Relaxed structures: Ta3NbN4O4

In Ta3NbN4O4, every N atom was replaced by P, As or Sb. Each began in the structure of Ta3NbN4O4, and the atoms and the lattice relaxed within its symmetry.

Ta3NbN4O4 (P1), relaxed in PBEsol (our DFT code):
12
Lattice="4.9531 0.0032 -0.0134 0.0032 5.0233 -0.0021 -0.8723 -0.0027 5.0974" pbc="T T T"
N 0.273 3.799 0.099
O 2.033 1.647 0.777
Ta 3.747 2.747 1.089
Nb 0.765 0.234 1.436
O 2.488 4.151 1.762
N 4.244 1.281 2.433
N -0.16 3.73 2.648
O 1.601 0.875 3.331
Ta 3.312 4.788 3.633
Ta 0.345 2.272 3.993
O 2.049 3.386 4.309
N 3.807 1.232 4.979

Ta3NbN4O4 (P1), relaxed in optPBE-vdW (VASP):
12
Lattice="5.0152 0.0031 0.0012 0.0031 5.0766 -0.0025 -0.868 -0.0031 5.1654" pbc="T T T"
N 0.267 3.843 0.109
O 2.06 1.657 0.793
Ta 3.793 2.77 1.12
Nb 0.784 0.232 1.453
O 2.523 4.189 1.796
N 4.316 1.293 2.471
N -0.165 3.767 2.691
O 1.631 0.89 3.38
Ta 3.36 4.845 3.696
Ta 0.366 2.302 4.045
O 2.087 3.427 4.378
N 3.879 1.246 5.052

Ta3NbN4O4 (P1), relaxed in HSE06 (our DFT code):
12
Lattice="4.9655 0.0042 -0.0071 0.0042 5.0244 -0.0024 -0.8679 -0.0032 5.0955" pbc="T T T"
N 0.252 3.804 0.109
O 2.041 1.641 0.774
Ta 3.751 2.744 1.094
Nb 0.774 0.231 1.436
O 2.493 4.148 1.771
N 4.283 1.28 2.428
N -0.179 3.729 2.655
O 1.612 0.88 3.326
Ta 3.319 4.795 3.635
Ta 0.36 2.277 3.994
O 2.058 3.391 4.318
N 3.847 1.233 4.976

Ta3NbN4O4 (P1), relaxed in WC (SIESTA):
12
Lattice="4.9555 0.0038 -0.0048 0.0038 5.0283 -0.0026 -0.8639 -0.0033 5.1114" pbc="T T T"
N 0.277 3.798 0.097
O 2.037 1.649 0.779
Ta 3.749 2.744 1.103
Nb 0.771 0.229 1.438
O 2.496 4.151 1.775
N 4.244 1.283 2.45
N -0.151 3.734 2.655
O 1.608 0.88 3.343
Ta 3.318 4.797 3.654
Ta 0.355 2.279 4.002
O 2.057 3.394 4.328
N 3.813 1.235 5

Ta3NbAs4O4 (P1), relaxed in optPBE-vdW (VASP):
12
Lattice="6.0804 -0.0047 0.1477 -0.0014 5.7614 0.3035 -0.9256 0.2831 5.5178" pbc="T T T"
As 0.495 4.371 0.294
O 2.617 2.153 1.139
Ta 4.073 3.668 1.264
Nb 1.442 0.569 1.649
O 2.957 4.907 2.3
As 5.274 1.651 2.804
As -0.129 4.37 3.144
O 2.212 1.12 3.716
Ta 3.698 5.478 4.315
Ta 1.07 2.379 4.713
O 2.55 3.896 4.809
As 4.664 1.676 5.666

Ta3NbAs4O4 (P1), relaxed in HSE06 (our DFT code):
12
Lattice="6.0544 0.0264 0.1082 0.0281 5.6928 0.1712 -0.953 0.1563 5.3462" pbc="T T T"
As 0.515 4.331 0.189
O 2.646 2.073 1.007
Ta 4.109 3.567 1.208
Nb 1.393 0.62 1.595
O 2.914 4.825 2.06
As 5.167 1.581 2.733
As -0.044 4.269 2.872
O 2.219 1.034 3.611
Ta 3.724 5.261 4.021
Ta 1.026 2.308 4.432
O 2.487 3.823 4.609
As 4.621 1.561 5.417

Ta3NbSb4O4 (P1), relaxed in optPBE-vdW (VASP):
12
Lattice="6.1883 0.1793 0.8563 0.227 5.614 0.2743 -0.2557 0.183 6.3335" pbc="T T T"
Sb 0.684 4.264 0.798
O 2.815 2.149 1.643
Ta 4.043 3.761 1.582
Nb 2.023 0.36 2.127
O 3.799 4.888 3.197
Sb 5.591 1.903 3.431
Sb 0.566 4.049 4.004
O 2.379 1.07 4.303
Ta 4.145 5.608 5.326
O 3.337 3.85 5.813
Ta 2.113 2.229 5.905
Sb 5.463 1.726 6.654

Ta3NbSb4O4 (P1), relaxed in r2SCAN (VASP):
12
Lattice="6.1315 0.1849 0.8255 0.2291 5.5694 0.2813 -0.276 0.1933 6.2681" pbc="T T T"
Sb 0.666 4.229 0.773
O 2.779 2.136 1.612
Ta 4.006 3.73 1.567
Nb 1.984 0.357 2.09
O 3.755 4.863 3.156
Sb 5.527 1.909 3.388
Sb 0.551 4.008 3.957
O 2.351 1.066 4.259
Ta 4.111 5.579 5.274
Ta 2.074 2.236 5.832
O 3.296 3.838 5.754
Sb 5.406 1.735 6.588

Ta3NbSb4O4 (P1), relaxed in WC (SIESTA):
12
Lattice="6.0565 0.1933 0.841 0.2371 5.5969 0.2551 -0.2489 0.1659 6.2183" pbc="T T T"
Sb 0.691 4.248 0.75
O 2.749 2.155 1.628
Ta 3.942 3.749 1.554
Nb 1.99 0.365 2.078
O 3.755 4.882 3.15
Sb 5.461 1.903 3.374
Sb 0.582 4.033 3.914
O 2.31 1.054 4.201
Ta 4.056 5.582 5.22
O 3.294 3.828 5.681
Ta 2.099 2.222 5.783
Sb 5.34 1.714 6.554
